Relaxed structures: Pb3Se2Te

Films of Pb3Se2Te with (010) faces were cut to different thicknesses. Each has the bulk's composition, and bare surfaces. Indices refer to the conventional cell of the ordered crystal (C2/c). On the cubic axes of the simpler crystal in which Se and Te aren't told apart, (010) is of the type {110}. The in-plane lattice was held at the bulk's, and all atoms relaxed.

The (010) surface of Pb3Se2Te (C2/c), 6.6 Å film, relaxed in r2SCAN (VASP):
12
Lattice="7.716 0.0002 0 -2.5756 7.2603 0 0 0 17.5569" pbc="T T F"
Te 0.641 3.63 6.461
Se 5.787 0 6.725
Pb 3.341 1.725 6.757
Pb 5.658 5.535 6.757
Se 1.929 0 8.779
Pb -0.644 1.815 8.778
Se 4.499 3.63 8.778
Pb 1.926 5.445 8.778
Pb 3.087 1.905 10.8
Se 0.641 3.63 10.832
Pb -1.805 5.355 10.8
Te 5.787 0 11.096

The (010) surface of Pb3Se2Te (C2/c), 6.6 Å film, relaxed in PBEsol (GPAW):
12
Lattice="7.6048 -0.0004 0 -2.539 7.1538 0 0 0 17.5569" pbc="T T F"
Te 0.632 3.577 6.507
Se 5.704 0 6.751
Pb 3.279 1.709 6.766
Pb 5.589 5.444 6.766
Se 1.901 0 8.779
Pb -0.635 1.788 8.778
Se 4.434 3.577 8.778
Pb 1.898 5.365 8.778
Pb 3.056 1.867 10.791
Se 0.632 3.577 10.806
Pb -1.793 5.286 10.791
Te 5.704 0 11.05

The (010) surface of Pb3Se2Te (C2/c), 13.2 Å film, relaxed in r2SCAN (VASP):
24
Lattice="7.716 0.0002 0 -2.5756 7.2603 0 0 0 24.1653" pbc="T T F"
Te 0.641 3.63 6.231
Se 5.787 0 6.633
Pb 3.279 1.751 6.647
Pb 5.719 5.51 6.647
Pb -0.626 1.829 8.416
Pb 1.908 5.431 8.416
Se 1.929 0 8.508
Se 4.499 3.63 8.468
Te 5.787 0 11.021
Pb 3.186 1.926 11.072
Se 0.641 3.63 11.123
Pb 5.812 5.335 11.072
Se 4.499 3.63 13.043
Te 1.929 0 13.144
Pb -0.672 1.926 13.093
Pb 1.954 5.335 13.093
Se 5.787 0 15.658
Pb 3.232 1.829 15.75
Se 0.641 3.63 15.697
Pb 5.766 5.431 15.75
Se 1.929 0 17.532
Pb -0.579 1.751 17.518
Pb 1.861 5.51 17.518
Te 4.499 3.63 17.934

The (010) surface of Pb3Se2Te (C2/c), 13.2 Å film, relaxed in PBEsol (GPAW):
24
Lattice="7.6048 -0.0004 0 -2.539 7.1538 0 0 0 24.1653" pbc="T T F"
Te 0.632 3.577 6.333
Se 5.704 0 6.718
Pb 3.227 1.717 6.801
Pb 5.641 5.436 6.801
Pb -0.612 1.814 8.518
Pb 1.875 5.34 8.518
Se 4.434 3.577 8.619
Se 1.901 0 8.685
Te 5.704 0 11.005
Pb 3.142 1.897 11.095
Se 0.632 3.577 11.067
Pb 5.726 5.256 11.095
Pb -0.66 1.897 13.071
Se 4.434 3.577 13.098
Pb 1.924 5.257 13.071
Te 1.901 0 13.161
Se 5.704 0 15.48
Se 0.632 3.577 15.546
Pb 3.191 1.814 15.648
Pb 5.677 5.339 15.648
Se 1.901 0 17.448
Pb -0.575 1.717 17.364
Pb 1.839 5.436 17.364
Te 4.434 3.577 17.833

The (010) surface of Pb3Se2Te (C2/c), 19.8 Å film, relaxed in r2SCAN (VASP):
36
Lattice="7.716 0.0002 0 -2.5756 7.2603 0 0 0 30.7737" pbc="T T F"
Te 0.641 3.63 6.238
Se 5.787 0 6.631
Pb 3.279 1.735 6.666
Pb 5.72 5.526 6.666
Pb -0.623 1.828 8.458
Se 4.499 3.63 8.496
Pb 1.906 5.432 8.458
Se 1.929 0 8.579
Te 5.787 0 10.952
Pb 3.184 1.962 10.964
Se 0.641 3.63 11.033
Pb 5.815 5.299 10.964
Te 1.929 0 13.07
Se 4.499 3.63 13.144
Pb -0.676 1.905 13.173
Pb 1.958 5.356 13.173
Se 5.787 0 15.344
Pb 3.214 1.815 15.387
Se 0.641 3.63 15.43
Pb -1.932 5.445 15.387
Se 1.929 0 17.629
Pb -0.612 1.725 17.601
Pb 1.894 5.535 17.601
Te 4.499 3.63 17.704
Se 5.787 0 19.741
Pb 3.244 1.669 19.81
Te 0.641 3.63 19.821
Pb -1.962 5.592 19.81
Se 4.499 3.63 22.194
Se 1.929 0 22.277
Pb 7.052 1.802 22.315
Pb 1.947 5.459 22.315
Pb 3.15 1.895 24.107
Se 0.641 3.63 24.142
Pb -1.867 5.365 24.107
Te 5.787 0 24.535

The (010) surface of Pb3Se2Te (C2/c), 19.8 Å film, relaxed in PBEsol (GPAW):
36
Lattice="7.6048 -0.0004 0 -2.539 7.1538 0 0 0 30.7737" pbc="T T F"
Te 0.632 3.577 6.383
Se 5.704 0 6.763
Pb 3.225 1.699 6.819
Pb 5.643 5.455 6.819
Pb -0.609 1.815 8.601
Se 4.434 3.577 8.638
Pb 1.872 5.339 8.601
Se 1.901 0 8.755
Te 5.704 0 11.019
Pb 3.146 1.928 11.018
Pb 5.722 5.225 11.018
Se 0.632 3.577 11.065
Te 1.901 0 13.104
Pb -0.664 1.881 13.212
Se 4.434 3.577 13.197
Pb 1.927 5.273 13.212
Se 5.704 0 15.332
Pb 3.168 1.788 15.387
Se 0.632 3.577 15.441
Pb -1.904 5.365 15.387
Se 1.901 0 17.577
Pb 6.999 1.696 17.561
Pb 1.869 5.458 17.561
Te 4.434 3.577 17.669
Se 5.704 0 19.708
Pb 3.189 1.648 19.756
Te 0.632 3.577 19.754
Pb -1.926 5.506 19.756
Se 4.434 3.577 22.019
Se 1.901 0 22.136
Pb 6.944 1.761 22.172
Pb 1.924 5.392 22.172
Pb 3.11 1.878 23.955
Se 0.632 3.577 24.011
Pb -1.847 5.276 23.955
Te 5.704 0 24.39
